Relaxed structures: InAl4N5

Films of InAl4N5 with (100) faces were cut to different thicknesses. Each has the bulk's composition, and bare surfaces. Indices refer to the conventional cell of the ordered crystal (I-4). The in-plane lattice was held at the bulk's, and all atoms relaxed.

InAl4N5 (I-4), relaxed in HSE06:
{"group": "I-4", "cell": {"a": 7.072, "c": 4.494}, "sites": [["Al", "8g", 0.0981, 0.305, 0.5019], ["In", "2a", 0, 0, 0], ["N", "2c", 0, 0.5, 0.25], ["N", "8g", 0.1115, 0.7829, 0.7217]]}

InAl4N5 (I-4), relaxed in r2SCAN+SOC:
{"group": "I-4", "cell": {"a": 7.081, "c": 4.501}, "sites": [["Al", "8g", 0.0981, 0.305, 0.5018], ["In", "2a", 0, 0, 0], ["N", "2c", 0, 0.5, 0.25], ["N", "8g", 0.1118, 0.7824, 0.721]]}

The (100) surface of InAl4N5 (I-4), 3.5 Å film, relaxed in HSE06:
10
Lattice="4.4938 0 0 0 7.0719 0 0 0 16.0804" pbc="T T F"
N 1.187 2.368 6.71
Al 2.247 0.889 7.091
N 3.09 5.531 7.445
N 0.985 0 8.04
In 2.373 3.536 8.04
Al 0.223 5.465 8.029
Al 0.223 1.607 8.051
N 3.09 1.541 8.636
Al 2.247 6.183 8.99
N 1.187 4.703 9.37

The (100) surface of InAl4N5 (I-4), 3.5 Å film, relaxed in PBEsol:
10
Lattice="4.5034 0 0 0 7.0882 0 0 0 16.0804" pbc="T T F"
N 1.193 2.379 6.708
Al 2.261 0.867 7.074
N 3.082 5.568 7.421
N 0.975 0 8.04
In 2.384 3.544 8.04
Al 0.228 5.464 8.003
Al 0.228 1.625 8.078
N 3.082 1.521 8.66
Al 2.261 6.221 9.006
N 1.193 4.709 9.373

The (100) surface of InAl4N5 (I-4), 3.5 Å film, relaxed in r2SCAN:
10
Lattice="4.5013 0 0 0 7.0819 0 0 0 16.0804" pbc="T T F"
N 1.189 2.369 6.708
Al 2.253 0.88 7.083
N 3.094 5.549 7.441
N 0.986 0 8.04
Al 0.221 1.606 8.049
In 2.379 3.541 8.04
Al 0.221 5.476 8.031
N 3.094 1.533 8.639
Al 2.253 6.202 8.998
N 1.189 4.713 9.373

The (100) surface of InAl4N5 (I-4), 3.5 Å film, relaxed in r2SCAN+SOC:
10
Lattice="4.501 0 0 0 7.0815 0 0 0 16.0804" pbc="T T F"
N 1.189 2.369 6.708
Al 2.253 0.88 7.083
N 3.093 5.548 7.441
N 0.986 0 8.04
Al 0.222 1.607 8.05
In 2.379 3.541 8.04
Al 0.222 5.475 8.031
N 3.093 1.533 8.639
Al 2.253 6.201 8.997
N 1.189 4.712 9.372

The (100) surface of InAl4N5 (I-4), 7.1 Å film, relaxed in HSE06:
20
Lattice="4.4938 0 0 0 7.0719 0 0 0 19.6245" pbc="T T F"
N 1.606 1.703 6.483
Al 2.135 6.964 6.991
N 3.233 5.515 7.245
Al 0.209 1.379 7.588
In 2.26 3.581 7.576
N 0.993 7.04 8.425
N 3.419 2.003 8.706
Al 4.299 5.693 8.825
N 0.951 4.248 9.301
Al 2.241 0.701 9.61
Al 4.488 2.835 10.015
N 3.198 6.36 10.323
Al 2.052 4.915 10.8
N 1.172 1.533 10.919
N 3.24 3.568 11.199
Al 2.456 2.157 12.037
In 0.014 7.027 12.048
N 0.986 5.093 12.379
Al 4.381 3.644 12.634
N 3.852 1.833 13.142

The (100) surface of InAl4N5 (I-4), 7.1 Å film, relaxed in PBEsol:
20
Lattice="4.5034 0 0 0 7.0882 0 0 0 19.6245" pbc="T T F"
N 1.62 1.716 6.474
Al 2.154 6.985 6.985
N 3.248 5.52 7.237
Al 0.199 1.385 7.568
In 2.258 3.591 7.576
N 0.991 7.056 8.419
N 3.417 2.011 8.704
Al 4.306 5.702 8.822
N 0.953 4.258 9.306
Al 2.244 0.708 9.606
Al 4.496 2.836 10.019
N 3.205 6.374 10.319
Al 2.054 4.931 10.802
N 1.166 1.533 10.92
N 3.243 3.577 11.206
In 0.007 7.041 12.048
Al 2.45 2.159 12.057
N 0.997 5.112 12.388
Al 4.405 3.647 12.639
N 3.871 1.828 13.151

The (100) surface of InAl4N5 (I-4), 7.1 Å film, relaxed in r2SCAN:
20
Lattice="4.5013 0 0 0 7.0819 0 0 0 19.6245" pbc="T T F"
N 1.602 1.704 6.475
Al 2.138 6.975 6.982
N 3.245 5.529 7.244
Al 0.201 1.375 7.579
In 2.26 3.587 7.566
N 0.999 7.052 8.422
N 3.425 2.004 8.707
Al 4.313 5.702 8.823
N 0.953 4.258 9.308
Al 2.244 0.702 9.61
Al 4.495 2.839 10.014
N 3.204 6.365 10.316
Al 2.062 4.921 10.802
N 1.174 1.537 10.918
N 3.249 3.571 11.202
Al 2.452 2.166 12.046
In 0.01 7.036 12.058
N 0.994 5.094 12.381
Al 4.389 3.648 12.642
N 3.853 1.837 13.15

The (100) surface of InAl4N5 (I-4), 7.1 Å film, relaxed in r2SCAN+SOC:
20
Lattice="4.501 0 0 0 7.0815 0 0 0 19.6245" pbc="T T F"
N 1.602 1.704 6.475
Al 2.138 6.974 6.982
N 3.244 5.528 7.244
Al 0.202 1.375 7.578
In 2.26 3.586 7.567
N 0.998 7.051 8.422
N 3.424 2.004 8.707
Al 4.313 5.702 8.823
N 0.953 4.257 9.308
Al 2.244 0.702 9.61
Al 4.495 2.839 10.014
N 3.204 6.365 10.316
Al 2.062 4.92 10.802
N 1.174 1.537 10.917
N 3.249 3.571 11.202
Al 2.452 2.165 12.046
In 0.01 7.036 12.057
N 0.994 5.094 12.381
Al 4.389 3.648 12.643
N 3.853 1.836 13.149

The (100) surface of InAl4N5 (I-4), 10.6 Å film, relaxed in HSE06:
30
Lattice="4.4938 0 0 0 7.0719 0 0 0 23.1686" pbc="T T F"
N 1.624 1.751 6.543
Al 2.144 6.983 6.981
N 3.239 5.507 7.169
In 2.285 3.594 7.591
Al 0.239 1.453 7.687
N 1.006 7.051 8.414
Al 4.339 5.667 8.719
N 3.443 2.078 8.814
N 0.961 4.246 9.368
Al 2.254 0.748 9.613
N 3.203 6.284 10.113
Al 4.474 2.883 10.202
Al 2.177 4.857 10.769
N 1.206 1.617 10.9
In 0.006 0 11.584
N 3.333 3.536 11.584
N 1.206 5.454 12.269
Al 2.177 2.214 12.4
Al 4.474 4.189 12.966
N 3.203 0.788 13.055
Al 2.254 6.324 13.555
N 0.961 2.826 13.8
Al 4.339 1.405 14.449
N 3.443 4.994 14.355
N 1.006 0.02 14.754
Al 0.239 5.619 15.482
In 2.285 3.478 15.578
N 3.239 1.564 16
Al 2.144 0.089 16.188
N 1.624 5.321 16.626

The (100) surface of InAl4N5 (I-4), 10.6 Å film, relaxed in PBEsol:
30
Lattice="4.5034 0 0 0 7.0882 0 0 0 23.1686" pbc="T T F"
N 1.639 1.762 6.532
Al 2.164 7.002 6.971
N 3.256 5.512 7.154
In 2.284 3.606 7.587
Al 0.229 1.458 7.665
N 1.006 7.066 8.403
Al 4.349 5.675 8.71
N 3.444 2.088 8.81
N 0.963 4.257 9.367
Al 2.256 0.753 9.605
N 3.208 6.299 10.106
Al 4.482 2.888 10.201
Al 2.181 4.869 10.765
N 1.207 1.622 10.9
In 0.003 0 11.584
N 3.336 3.544 11.584
N 1.207 5.466 12.269
Al 2.181 2.219 12.404
Al 4.482 4.2 12.968
N 3.208 0.789 13.063
Al 2.256 6.335 13.563
N 0.963 2.831 13.801
N 3.444 5 14.358
Al 4.349 1.413 14.459
N 1.006 0.022 14.766
Al 0.229 5.63 15.504
In 2.284 3.482 15.581
N 3.256 1.577 16.015
Al 2.164 0.086 16.198
N 1.639 5.326 16.637

The (100) surface of InAl4N5 (I-4), 10.6 Å film, relaxed in r2SCAN:
30
Lattice="4.5013 0 0 0 7.0819 0 0 0 23.1686" pbc="T T F"
N 1.622 1.752 6.532
Al 2.145 6.992 6.967
N 3.25 5.521 7.165
In 2.285 3.601 7.581
Al 0.231 1.449 7.672
N 1.01 7.062 8.407
Al 4.351 5.676 8.716
N 3.45 2.079 8.812
N 0.962 4.257 9.374
Al 2.257 0.748 9.607
N 3.206 6.292 10.107
Al 4.483 2.887 10.199
Al 2.184 4.865 10.771
N 1.213 1.622 10.895
In 0.007 0 11.584
N 3.341 3.541 11.584
N 1.213 5.46 12.273
Al 2.184 2.217 12.398
Al 4.483 4.195 12.97
N 3.206 0.79 13.061
Al 2.257 6.334 13.562
N 0.962 2.825 13.794
N 3.45 5.003 14.357
Al 4.351 1.406 14.452
N 1.01 0.02 14.762
Al 0.231 5.633 15.496
In 2.285 3.481 15.588
N 3.25 1.561 16.004
Al 2.145 0.09 16.202
N 1.622 5.33 16.637

The (100) surface of InAl4N5 (I-4), 10.6 Å film, relaxed in r2SCAN+SOC:
30
Lattice="4.501 0 0 0 7.0815 0 0 0 23.1686" pbc="T T F"
N 1.622 1.752 6.532
Al 2.145 6.991 6.966
N 3.25 5.52 7.165
In 2.285 3.6 7.582
Al 0.231 1.449 7.672
N 1.009 7.062 8.407
Al 4.351 5.676 8.716
N 3.45 2.079 8.812
N 0.962 4.257 9.374
Al 2.257 0.748 9.607
N 3.206 6.291 10.107
Al 4.483 2.886 10.199
Al 2.184 4.865 10.771
N 1.212 1.622 10.896
In 0.006 0 11.584
N 3.341 3.541 11.584
N 1.212 5.459 12.273
Al 2.184 2.216 12.398
Al 4.483 4.195 12.969
N 3.206 0.79 13.061
Al 2.257 6.334 13.562
N 0.962 2.825 13.794
N 3.45 5.003 14.357
Al 4.351 1.406 14.452
N 1.009 0.02 14.762
Al 0.231 5.632 15.497
In 2.285 3.481 15.587
N 3.25 1.561 16.004
Al 2.145 0.091 16.202
N 1.622 5.33 16.637

The (100) surface of InAl4N5 (I-4), 14.2 Å film, relaxed in HSE06:
40
Lattice="4.4938 0 0 0 7.0719 0 0 0 26.7127" pbc="T T F"
N 1.641 1.749 6.539
Al 2.15 6.968 6.96
N 3.248 5.497 7.169
In 2.293 3.591 7.608
Al 0.246 1.443 7.671
N 1.009 7.034 8.385
Al 4.345 5.659 8.724
N 3.46 2.077 8.807
N 0.975 4.26 9.398
Al 2.261 0.729 9.578
N 3.21 6.284 10.116
Al 4.49 2.883 10.198
Al 2.178 4.885 10.816
N 1.214 1.583 10.854
N 3.345 3.551 11.577
In 4.487 7.066 11.598
Al 2.22 2.181 12.309
N 1.225 5.509 12.347
Al 4.468 4.241 12.979
N 3.212 0.782 13.113
N 0.965 2.754 13.6
Al 2.221 6.367 13.734
Al 4.467 1.355 14.404
N 3.472 5.099 14.365
In 2.24 3.542 15.115
N 1.098 7.057 15.136
N 3.461 1.953 15.858
Al 4.425 5.722 15.897
Al 2.243 0.653 16.515
N 0.963 4.323 16.597
Al 0.014 2.806 17.135
N 3.222 6.348 17.314
N 1.213 1.459 17.906
Al 2.099 4.949 17.989
N 3.256 3.574 18.327
Al 2.493 2.093 19.042
In 0.046 7.017 19.105
N 1.001 5.111 19.543
Al 4.397 3.64 19.753
N 3.888 1.787 20.173

The (100) surface of InAl4N5 (I-4), 14.2 Å film, relaxed in PBEsol:
40
Lattice="4.5034 0 0 0 7.0882 0 0 0 26.7127" pbc="T T F"
N 1.657 1.761 6.525
Al 2.171 6.987 6.945
N 3.266 5.501 7.15
Al 0.236 1.449 7.645
In 2.291 3.604 7.601
N 1.009 7.048 8.369
Al 4.355 5.667 8.711
N 3.462 2.088 8.8
N 0.978 4.272 9.395
Al 2.264 0.736 9.564
N 3.216 6.3 10.105
Al 4.499 2.889 10.193
N 1.215 1.588 10.849
Al 2.181 4.898 10.809
N 3.35 3.561 11.573
In 4.495 7.082 11.593
Al 2.227 2.187 12.308
N 1.228 5.52 12.345
Al 4.474 4.252 12.979
N 3.217 0.784 13.114
N 0.965 2.76 13.599
Al 2.223 6.381 13.734
Al 4.478 1.357 14.405
N 3.479 5.113 14.367
In 2.243 3.551 15.119
N 1.098 7.072 15.139
N 3.467 1.956 15.863
Al 4.433 5.734 15.904
Al 2.247 0.655 16.519
N 0.964 4.332 16.608
Al 0.012 2.809 17.148
N 3.229 6.361 17.318
N 1.21 1.456 17.912
Al 2.103 4.965 18.002
N 3.261 3.584 18.344
Al 2.488 2.095 19.068
In 0.039 7.029 19.111
N 1.015 5.131 19.562
Al 4.423 3.645 19.768
N 3.908 1.783 20.187

The (100) surface of InAl4N5 (I-4), 14.2 Å film, relaxed in r2SCAN:
40
Lattice="4.5013 0 0 0 7.0819 0 0 0 26.7127" pbc="T T F"
N 1.638 1.749 6.525
Al 2.152 6.977 6.944
N 3.259 5.51 7.163
In 2.292 3.598 7.595
Al 0.238 1.439 7.654
N 1.013 7.045 8.376
Al 4.357 5.669 8.719
N 3.467 2.077 8.801
N 0.975 4.271 9.402
Al 2.264 0.73 9.57
N 3.213 6.293 10.108
Al 4.498 2.887 10.192
N 1.22 1.589 10.848
Al 2.184 4.893 10.814
N 3.352 3.555 11.574
In 4.496 7.076 11.597
Al 2.225 2.184 12.307
N 1.232 5.513 12.349
Al 4.477 4.246 12.978
N 3.215 0.785 13.117
N 0.964 2.756 13.596
Al 2.226 6.376 13.735
Al 4.476 1.357 14.406
N 3.482 5.11 14.364
In 2.245 3.547 15.116
N 1.101 7.068 15.139
N 3.471 1.952 15.865
Al 4.435 5.73 15.898
Al 2.248 0.654 16.521
N 0.963 4.33 16.605
Al 0.013 2.811 17.143
N 3.225 6.352 17.311
N 1.216 1.464 17.911
Al 2.106 4.954 17.994
N 3.264 3.578 18.336
Al 2.488 2.102 19.059
In 0.041 7.025 19.118
N 1.009 5.112 19.55
Al 4.402 3.646 19.769
N 3.888 1.792 20.188

The (100) surface of InAl4N5 (I-4), 14.2 Å film, relaxed in r2SCAN+SOC:
40
Lattice="4.501 0 0 0 7.0815 0 0 0 26.7127" pbc="T T F"
N 1.638 1.75 6.525
Al 2.151 6.976 6.944
N 3.259 5.51 7.164
In 2.293 3.597 7.596
Al 0.238 1.44 7.654
N 1.013 7.045 8.376
Al 4.357 5.669 8.719
N 3.466 2.077 8.802
N 0.975 4.271 9.402
Al 2.264 0.73 9.57
N 3.213 6.292 10.108
Al 4.498 2.887 10.192
N 1.22 1.589 10.848
Al 2.184 4.893 10.814
N 3.351 3.555 11.574
In 4.495 7.076 11.597
Al 2.225 2.184 12.307
N 1.231 5.513 12.349
Al 4.476 4.246 12.978
N 3.215 0.785 13.117
N 0.964 2.755 13.596
Al 2.226 6.376 13.735
Al 4.475 1.357 14.406
N 3.482 5.109 14.364
In 2.245 3.547 15.116
N 1.101 7.067 15.139
N 3.47 1.952 15.864
Al 4.434 5.729 15.898
Al 2.247 0.654 16.52
N 0.963 4.33 16.604
Al 0.013 2.811 17.143
N 3.225 6.352 17.311
N 1.216 1.463 17.911
Al 2.106 4.954 17.994
N 3.263 3.577 18.336
Al 2.488 2.101 19.059
In 0.042 7.025 19.117
N 1.008 5.112 19.549
Al 4.402 3.646 19.769
N 3.889 1.791 20.187
